Relaxed structures: InVO4

In InVO4, one V atom in 4 was replaced by Fe, Cu or Te. All runs used one cell of 24 atoms, in which the atoms and the lattice relaxed.

InVO4 (P2/c), relaxed in vdW-DF (SIESTA):
{"group": "P2/c", "cell": {"a": 4.855, "b": 5.809, "c": 5.059, "beta": 92.18}, "sites": [["In", "2e", 0, 0.2085, 0.75], ["O", "4g", 0.255, 0.124, 0.1104], ["O", "4g", 0.2905, 0.4053, 0.5398], ["V", "2f", 0.5, 0.316, 0.25]]}

Fe substituting for V in InVO4 (P2/c), 1 in 4, spin-polarized, relaxed in r2SCAN (our DFT code):
24
Lattice="-4.4831 0 -4.9379 4.9562 0 -4.9591 4.7196 -5.5961 -0.0106" pbc="T T T"
V 2.719 -3.78 -8.671
In 0.414 -1.095 -8.66
O 3.916 -4.873 -8.029
O 3.71 -2.258 -7.62
O 1.687 -3.337 -7.227
O 1.514 -0.67 -6.881
In 4.973 -4.513 -6.217
V 2.656 -1.773 -6.191
O -0.952 -0.717 -5.49
O 3.797 -0.67 -5.501
O -1.123 -3.308 -5.209
O 3.625 -3.337 -5.155
O 1.601 -2.258 -4.762
O 6.325 -2.242 -4.713
O 1.395 -4.873 -4.353
O 6.097 -4.903 -4.426
V 2.592 -3.78 -3.711
In 0.177 -1.158 -3.711
O 3.698 -4.903 -3.018
O 3.469 -2.242 -2.731
O 1.477 -3.308 -2.214
O 1.307 -0.717 -1.933
In 4.821 -4.513 -1.227
Fe 2.419 -1.923 -1.242

Fe substituting for V in InVO4 (P2/c), 1 in 4, spin-polarized, relaxed in PBEsol (our DFT code):
24
Lattice="-4.4828 0 -4.9287 4.9478 0 -4.9426 4.7153 -5.5986 -0.0069" pbc="T T T"
V 2.716 -3.776 -8.649
In 0.407 -1.097 -8.637
O 3.909 -4.877 -8.009
O 3.697 -2.267 -7.609
O 1.685 -3.33 -7.198
O 1.502 -0.673 -6.852
In 4.966 -4.514 -6.195
V 2.648 -1.784 -6.173
O -0.956 -0.718 -5.48
O 3.794 -0.673 -5.494
O -1.129 -3.306 -5.199
O 3.612 -3.33 -5.148
O 1.6 -2.267 -4.737
O 6.321 -2.247 -4.694
O 6.084 -4.904 -4.403
O 1.387 -4.877 -4.337
V 2.58 -3.776 -3.697
In 0.174 -1.153 -3.702
O 3.695 -4.904 -3.015
O 3.458 -2.247 -2.724
O 1.478 -3.306 -2.204
O 1.305 -0.718 -1.924
In 4.814 -4.514 -1.222
Fe 2.416 -1.925 -1.237

Fe substituting for V in InVO4 (P2/c), 1 in 4, spin-polarized, relaxed in r2SCAN+rVV10 (our DFT code):
24
Lattice="-4.4688 0 -4.9212 4.953 0 -4.9537 4.7109 -5.5669 -0.0162" pbc="T T T"
V 2.726 -3.764 -8.656
In 0.424 -1.096 -8.641
O 3.918 -4.858 -8.016
O 3.718 -2.254 -7.603
O 1.688 -3.312 -7.218
O 1.52 -0.658 -6.866
In 4.97 -4.482 -6.209
V 2.658 -1.763 -6.18
O -0.946 -0.703 -5.475
O 3.796 -0.658 -5.494
O -1.111 -3.288 -5.191
O 3.628 -3.312 -5.142
O 1.598 -2.254 -4.757
O 6.317 -2.233 -4.716
O 6.089 -4.887 -4.424
O 1.398 -4.858 -4.344
V 2.59 -3.764 -3.704
In 0.182 -1.156 -3.703
O 3.696 -4.887 -3.015
O 3.468 -2.233 -2.723
O 1.474 -3.288 -2.216
O 1.309 -0.703 -1.932
In 4.815 -4.482 -1.23
Fe 2.416 -1.908 -1.242

Fe substituting for V in InVO4 (P2/c), 1 in 4, spin-polarized, relaxed in PBE0 (our DFT code):
24
Lattice="-4.4712 0 -4.9203 4.9394 0 -4.938 4.7053 -5.5964 -0.0089" pbc="T T T"
V 2.7 -3.785 -8.632
In 0.41 -1.1 -8.626
O 3.895 -4.857 -8.001
O 3.689 -2.253 -7.58
O 1.683 -3.347 -7.202
O 1.516 -0.679 -6.855
In 4.955 -4.508 -6.194
V 2.645 -1.766 -6.166
O -0.95 -0.729 -5.47
O 3.774 -0.679 -5.477
O -1.125 -3.307 -5.188
O 3.607 -3.347 -5.13
O 1.602 -2.253 -4.752
O 6.308 -2.24 -4.69
O 6.086 -4.888 -4.407
O 1.395 -4.857 -4.33
V 2.591 -3.785 -3.7
In 0.176 -1.18 -3.697
O 3.676 -4.888 -3.005
O 3.454 -2.24 -2.722
O 1.476 -3.307 -2.206
O 1.301 -0.729 -1.924
In 4.807 -4.508 -1.217
Fe 2.411 -1.926 -1.237

Fe substituting for V in InVO4 (P2/c), 1 in 4, spin-polarized, relaxed in HSE06 (our DFT code):
24
Lattice="-4.4721 0 -4.9218 4.9402 0 -4.9394 4.7061 -5.5994 -0.0088" pbc="T T T"
V 2.701 -3.785 -8.634
In 0.41 -1.099 -8.628
O 3.896 -4.858 -8.003
O 3.689 -2.253 -7.583
O 1.684 -3.349 -7.203
O 1.516 -0.681 -6.856
In 4.956 -4.513 -6.195
V 2.646 -1.768 -6.168
O -0.949 -0.73 -5.471
O 3.775 -0.681 -5.479
O -1.125 -3.309 -5.19
O 3.607 -3.349 -5.133
O 1.602 -2.253 -4.752
O 6.309 -2.241 -4.69
O 6.087 -4.889 -4.408
O 1.395 -4.858 -4.332
V 2.591 -3.785 -3.701
In 0.176 -1.179 -3.698
O 3.677 -4.889 -3.006
O 3.454 -2.241 -2.723
O 1.476 -3.309 -2.206
O 1.3 -0.73 -1.924
In 4.807 -4.513 -1.218
Fe 2.412 -1.929 -1.237

Cu substituting for V in InVO4 (P2/c), 1 in 4, relaxed in r2SCAN (our DFT code):
24
Lattice="-4.4704 0 -4.9448 4.9771 0 -4.9974 4.7237 -5.591 -0.0263" pbc="T T T"
V 2.722 -3.772 -8.712
In 0.443 -1.072 -8.699
O 3.959 -4.846 -8.095
O 3.726 -2.265 -7.629
O 1.684 -3.331 -7.288
O 1.545 -0.658 -6.931
In 4.977 -4.547 -6.253
V 2.679 -1.759 -6.227
O 3.812 -0.658 -5.523
O -0.934 -0.665 -5.444
O -1.075 -3.294 -5.208
O 3.673 -3.331 -5.166
O 1.632 -2.265 -4.825
O 6.341 -2.252 -4.733
O 6.129 -4.902 -4.477
O 1.398 -4.846 -4.359
V 2.636 -3.772 -3.742
In 0.19 -1.216 -3.728
O 3.698 -4.902 -3.032
O 3.486 -2.252 -2.777
O 1.455 -3.294 -2.249
O 1.314 -0.665 -2.012
In 4.85 -4.547 -1.256
Cu 2.425 -1.98 -1.256

Cu substituting for V in InVO4 (P2/c), 1 in 4, relaxed in PBEsol (our DFT code):
24
Lattice="-4.4691 0 -4.9384 4.9726 0 -4.9881 4.7209 -5.5927 -0.0248" pbc="T T T"
V 2.723 -3.768 -8.698
In 0.44 -1.073 -8.686
O 3.962 -4.846 -8.085
O 3.714 -2.273 -7.626
O 1.686 -3.324 -7.265
O 1.537 -0.662 -6.912
In 4.977 -4.551 -6.236
V 2.675 -1.771 -6.216
O 3.813 -0.662 -5.521
O -0.944 -0.654 -5.426
O -1.074 -3.289 -5.192
O 3.664 -3.324 -5.168
O 1.636 -2.273 -4.807
O 6.331 -2.265 -4.72
O 6.124 -4.906 -4.458
O 1.388 -4.846 -4.348
V 2.627 -3.768 -3.735
In 0.189 -1.216 -3.722
O 3.695 -4.906 -3.037
O 3.488 -2.265 -2.775
O 1.452 -3.289 -2.253
O 1.322 -0.654 -2.019
In 4.842 -4.551 -1.258
Cu 2.423 -1.977 -1.253

Cu substituting for V in InVO4 (P2/c), 1 in 4, relaxed in r2SCAN+rVV10 (our DFT code):
24
Lattice="-4.4546 0 -4.9279 4.9734 0 -4.9928 4.714 -5.5582 -0.0325" pbc="T T T"
V 2.729 -3.754 -8.699
In 0.454 -1.075 -8.681
O 3.962 -4.828 -8.083
O 3.734 -2.26 -7.613
O 1.684 -3.302 -7.282
O 1.551 -0.645 -6.917
In 4.974 -4.511 -6.247
V 2.681 -1.748 -6.217
O 3.811 -0.645 -5.516
O -0.93 -0.653 -5.431
O -1.064 -3.271 -5.19
O 3.679 -3.302 -5.151
O 1.628 -2.26 -4.82
O 6.333 -2.24 -4.738
O 6.12 -4.886 -4.476
O 1.401 -4.828 -4.35
V 2.633 -3.754 -3.735
In 0.195 -1.212 -3.72
O 3.697 -4.886 -3.03
O 3.485 -2.24 -2.767
O 1.453 -3.271 -2.251
O 1.319 -0.653 -2.01
In 4.843 -4.511 -1.259
Cu 2.422 -1.963 -1.256

Cu substituting for V in InVO4 (P2/c), 1 in 4, relaxed in PBE0 (our DFT code):
24
Lattice="-4.46 0 -4.9251 4.957 0 -4.9698 4.7085 -5.6002 -0.0223" pbc="T T T"
V 2.698 -3.783 -8.661
In 0.435 -1.073 -8.658
O 3.933 -4.838 -8.056
O 3.7 -2.262 -7.584
O 1.679 -3.348 -7.254
O 1.542 -0.67 -6.898
In 4.954 -4.553 -6.223
V 2.665 -1.755 -6.196
O 3.788 -0.67 -5.493
O -0.928 -0.686 -5.424
O -1.08 -3.295 -5.191
O 3.651 -3.348 -5.137
O 1.63 -2.262 -4.807
O 6.329 -2.247 -4.705
O 6.117 -4.888 -4.454
O 1.397 -4.838 -4.335
V 2.632 -3.783 -3.73
In 0.186 -1.244 -3.711
O 3.673 -4.888 -3.012
O 3.461 -2.247 -2.761
O 1.453 -3.295 -2.231
O 1.301 -0.686 -1.997
In 4.836 -4.553 -1.243
Cu 2.416 -1.992 -1.248

Cu substituting for V in InVO4 (P2/c), 1 in 4, relaxed in HSE06 (our DFT code):
24
Lattice="-4.4614 0 -4.9269 4.9581 0 -4.9711 4.7097 -5.6035 -0.0221" pbc="T T T"
V 2.699 -3.783 -8.663
In 0.435 -1.073 -8.661
O 3.934 -4.84 -8.058
O 3.7 -2.263 -7.587
O 1.68 -3.351 -7.255
O 1.542 -0.672 -6.9
In 4.955 -4.558 -6.224
V 2.665 -1.758 -6.197
O 3.789 -0.672 -5.495
O -0.927 -0.686 -5.426
O -1.08 -3.298 -5.192
O 3.651 -3.351 -5.14
O 1.631 -2.263 -4.808
O 6.331 -2.248 -4.704
O 6.118 -4.889 -4.454
O 1.397 -4.84 -4.337
V 2.631 -3.783 -3.731
In 0.186 -1.243 -3.712
O 3.674 -4.889 -3.013
O 3.461 -2.248 -2.764
O 1.453 -3.298 -2.231
O 1.299 -0.686 -1.998
In 4.837 -4.558 -1.244
Cu 2.417 -1.993 -1.248

Cu substituting for V in InVO4 (P2/c), 1 in 4, relaxed in vdW-DF (SIESTA):
24
Lattice="-4.592 0 -5.0757 5.1239 0 -5.1399 4.8579 -5.7765 -0.0321" pbc="T T T"
V 2.804 -3.911 -8.934
In 0.465 -1.134 -8.939
O 4.079 -4.996 -8.31
O 3.806 -2.339 -7.823
O 1.748 -3.454 -7.494
O 1.609 -0.689 -7.125
In 5.151 -4.672 -6.423
V 2.761 -1.8 -6.401
O 3.914 -0.689 -5.677
O -0.963 -0.632 -5.537
O 3.775 -3.454 -5.308
O -1.068 -3.369 -5.278
O 1.717 -2.339 -4.978
O 6.483 -2.387 -4.875
O 6.366 -5.061 -4.616
O 1.444 -4.996 -4.492
V 2.719 -3.911 -3.868
In 0.199 -1.338 -3.831
O 3.749 -5.061 -3.11
O 3.632 -2.387 -2.851
O 1.467 -3.369 -2.383
O 1.362 -0.632 -2.124
In 4.964 -4.672 -1.303
Cu 2.495 -2.026 -1.293

Te substituting for V in InVO4 (P2/c), 1 in 4, spin-polarized, relaxed in r2SCAN (our DFT code):
24
Lattice="-4.5056 0 -5.0208 4.9841 0 -5.0446 4.7449 -5.6733 -0.0119" pbc="T T T"
In 0.419 -1.004 -8.807
V 2.737 -3.832 -8.68
O 3.96 -4.936 -8.094
O 3.708 -2.265 -7.783
O 1.704 -3.42 -7.284
O 1.51 -0.69 -6.996
In 5.066 -4.629 -6.273
V 2.672 -1.81 -6.297
O 3.833 -0.69 -5.597
O -0.923 -0.691 -5.54
O -1.101 -3.375 -5.288
O 3.639 -3.42 -5.31
O 1.635 -2.265 -4.811
O 6.299 -2.276 -4.765
O 1.383 -4.936 -4.5
O 6.145 -4.949 -4.458
V 2.606 -3.832 -3.913
In 0.179 -1.142 -3.775
O 3.704 -4.949 -3.115
O 3.55 -2.276 -2.808
O 1.46 -3.375 -2.261
O 1.282 -0.691 -2.009
In 4.783 -4.629 -1.3
Te 2.432 -1.999 -1.264

Te substituting for V in InVO4 (P2/c), 1 in 4, spin-polarized, relaxed in PBEsol (our DFT code):
24
Lattice="-4.5057 0 -5.0215 4.9836 0 -5.0447 4.7447 -5.6735 -0.0116" pbc="T T T"
In 0.418 -0.996 -8.808
V 2.736 -3.829 -8.684
O 3.961 -4.933 -8.093
O 3.696 -2.266 -7.794
O 1.716 -3.415 -7.273
O 1.508 -0.697 -6.99
In 5.064 -4.625 -6.27
V 2.671 -1.82 -6.297
O 3.834 -0.697 -5.605
O -0.921 -0.678 -5.533
O -1.097 -3.379 -5.271
O 3.626 -3.415 -5.321
O 1.646 -2.266 -4.801
O 6.289 -2.29 -4.757
O 1.381 -4.933 -4.501
O 6.144 -4.942 -4.451
V 2.606 -3.829 -3.91
In 0.179 -1.157 -3.775
O 3.704 -4.942 -3.122
O 3.559 -2.29 -2.816
O 1.455 -3.379 -2.278
O 1.28 -0.678 -2.016
In 4.784 -4.625 -1.303
Te 2.432 -1.998 -1.264

Te substituting for V in InVO4 (P2/c), 1 in 4, spin-polarized, relaxed in r2SCAN+rVV10 (our DFT code):
24
Lattice="-4.4939 0 -5.0055 4.9774 0 -5.0349 4.7356 -5.6472 -0.0147" pbc="T T T"
In 0.423 -1.006 -8.785
V 2.738 -3.817 -8.662
O 3.957 -4.922 -8.076
O 3.709 -2.258 -7.764
O 1.702 -3.397 -7.268
O 1.513 -0.68 -6.98
In 5.059 -4.6 -6.261
V 2.67 -1.8 -6.283
O 3.827 -0.68 -5.585
O -0.92 -0.679 -5.525
O -1.094 -3.357 -5.267
O 3.638 -3.397 -5.297
O 1.631 -2.258 -4.802
O 6.285 -2.272 -4.761
O 1.383 -4.922 -4.49
O 6.135 -4.935 -4.452
V 2.602 -3.817 -3.903
In 0.181 -1.137 -3.765
O 3.699 -4.935 -3.107
O 3.549 -2.272 -2.799
O 1.457 -3.357 -2.263
O 1.283 -0.679 -2.005
In 4.775 -4.6 -1.299
Te 2.428 -1.985 -1.262

Te substituting for V in InVO4 (P2/c), 1 in 4, spin-polarized, relaxed in PBE0 (our DFT code):
24
Lattice="-4.4939 0 -4.9958 4.9892 0 -5.0357 4.7415 -5.6924 -0.0199" pbc="T T T"
In 0.433 -1.025 -8.778
V 2.72 -3.841 -8.638
O 3.926 -4.912 -8.075
O 3.703 -2.276 -7.786
O 1.701 -3.46 -7.272
O 1.47 -0.668 -6.989
In 5.093 -4.677 -6.284
V 2.68 -1.833 -6.28
O 3.891 -0.668 -5.57
O -0.921 -0.703 -5.498
O 3.66 -3.46 -5.287
O -1.09 -3.376 -5.274
O 1.658 -2.276 -4.773
O 6.318 -2.277 -4.762
O 1.434 -4.912 -4.485
O 6.172 -4.91 -4.454
V 2.641 -3.841 -3.921
In 0.186 -1.239 -3.762
O 3.683 -4.91 -3.109
O 3.537 -2.277 -2.802
O 1.461 -3.376 -2.25
O 1.293 -0.703 -2.026
In 4.762 -4.677 -1.279
Te 2.433 -2.01 -1.264

Te substituting for V in InVO4 (P2/c), 1 in 4, spin-polarized, relaxed in HSE06 (our DFT code):
24
Lattice="-4.4943 0 -4.9964 4.9905 0 -5.037 4.7424 -5.6947 -0.0203" pbc="T T T"
In 0.434 -1.024 -8.779
V 2.721 -3.841 -8.64
O 3.928 -4.913 -8.076
O 3.704 -2.276 -7.788
O 1.702 -3.462 -7.273
O 1.47 -0.67 -6.99
In 5.094 -4.68 -6.285
V 2.681 -1.835 -6.281
O 3.892 -0.67 -5.572
O -0.921 -0.704 -5.499
O 3.66 -3.462 -5.289
O -1.089 -3.378 -5.276
O 1.659 -2.276 -4.774
O 6.32 -2.278 -4.763
O 1.434 -4.913 -4.486
O 6.173 -4.911 -4.455
V 2.641 -3.841 -3.922
In 0.186 -1.239 -3.763
O 3.684 -4.911 -3.11
O 3.537 -2.278 -2.803
O 1.462 -3.378 -2.25
O 1.293 -0.704 -2.026
In 4.763 -4.68 -1.28
Te 2.433 -2.012 -1.264
